Relaxed structures: TiB2

In TiB2, a fraction x of the Ti atoms was replaced by Sc. Every composition used one cell of 9 atoms with 3 of these sites, and the atoms and the lattice relaxed.

ScTi2B6 (R-3m), relaxed in PBE (ABINIT):
{"group": "R-3m", "cell": {"a": 5.313, "c": 9.97}, "sites": [["B", "18g", 0, 0.3313, 0.5], ["Sc", "3a", 0, 0, 0], ["Ti", "6c", 0, 0, 0.3335]]}

Sc2TiB6 (R-3m), relaxed in PBE (ABINIT):
{"group": "R-3m", "cell": {"a": 5.378, "c": 10.27}, "sites": [["B", "18g", 0, 0.3352, 0.5], ["Sc", "6c", 0, 0, 0.3331], ["Ti", "3a", 0, 0, 0]]}
